Relaxed structures: V2MoSe4Te2

In V2MoSe4Te2, every Mo atom was replaced by Ti or Nb. Each began in the structure of V2MoSe4Te2, and the atoms and the lattice relaxed within its symmetry.

V2MoSe4Te2 (P-6m2), spin-polarized, unstable to distortion according to a learned potential, relaxed in rev-vdW-DF2 (VASP):
{"group": "P-6m2", "cell": {"a": 3.39, "c": 20.167}, "sites": [["Mo", "1a", 0, 0, 0], ["Se", "2g", 0, 0, 0.2537], ["Se", "2g", 0, 0, 0.4099], ["Te", "2i", "2/3", "1/3", 0.0933], ["V", "2i", "2/3", "1/3", 0.332]]}

V2NbSe4Te2 (P-6m2), spin-polarized, relaxed in r2SCAN+rVV10 (VASP) (doubtful):
{"group": "P-6m2", "cell": {"a": 3.444, "c": 20.563}, "sites": [["Nb", "1a", 0, 0, 0], ["Se", "2g", 0, 0, 0.2567], ["Se", "2g", 0, 0, 0.4081], ["Te", "2i", "2/3", "1/3", 0.0946], ["V", "2i", "2/3", "1/3", 0.3325]]}
